Relaxed structures: In4Ga3P5As2

In In4Ga3P5As2, every In atom was replaced by Al or Sb. Each began in the structure of In4Ga3P5As2, and the atoms and the lattice relaxed within its symmetry.

In4Ga3P5As2 (R3m), relaxed in PW91 (SIESTA):
{"group": "R3m", "cell": {"a": 4.151, "c": 71.263}, "sites": [["As", "3a", 0, 0, 0.4638], ["As", "3a", 0, 0, 0.7506], ["Ga", "3a", 0, 0, 0.1418], ["Ga", "3a", 0, 0, 0.4287], ["Ga", "3a", 0, 0, 0.7155], ["In", "3a", 0, 0, 0.0022], ["In", "3a", 0, 0, 0.2865], ["In", "3a", 0, 0, 0.5707], ["In", "3a", 0, 0, 0.855], ["P", "3a", 0, 0, 0.0387], ["P", "3a", 0, 0, 0.1755], ["P", "3a", 0, 0, 0.3227], ["P", "3a", 0, 0, 0.607], ["P", "3a", 0, 0, 0.8912]]}

Al4Ga3P5As2 (R3m), relaxed in PW91 (SIESTA):
{"group": "R3m", "cell": {"a": 3.963, "c": 67.93}, "sites": [["Al", "3a", 0, 0, 0.2853], ["Al", "3a", 0, 0, 0.5719], ["Al", "3a", 0, 0, 0.8584], ["Al", "3a", 0, 0, 0.9986], ["As", "3a", 0, 0, 0.4652], ["As", "3a", 0, 0, 0.7489], ["Ga", "3a", 0, 0, 0.145], ["Ga", "3a", 0, 0, 0.4286], ["Ga", "3a", 0, 0, 0.7122], ["P", "3a", 0, 0, 0.0339], ["P", "3a", 0, 0, 0.1805], ["P", "3a", 0, 0, 0.3206], ["P", "3a", 0, 0, 0.6072], ["P", "3a", 0, 0, 0.8938]]}

Sb4Ga3P5As2 (R3m), unstable to distortion according to a learned potential, relaxed in PW91 (SIESTA):
{"group": "R3m", "cell": {"a": 3.939, "c": 89.117}, "sites": [["As", "3a", 0, 0, 0.457], ["As", "3a", 0, 0, 0.7521], ["Ga", "3a", 0, 0, 0.1335], ["Ga", "3a", 0, 0, 0.4286], ["Ga", "3a", 0, 0, 0.7236], ["P", "3a", 0, 0, 0.0486], ["P", "3a", 0, 0, 0.1612], ["P", "3a", 0, 0, 0.3315], ["P", "3a", 0, 0, 0.6109], ["P", "3a", 0, 0, 0.8848], ["Sb", "3a", 0, 0, 0.0141], ["Sb", "3a", 0, 0, 0.2934], ["Sb", "3a", 0, 0, 0.5673], ["Sb", "3a", 0, 0, 0.8434]]}
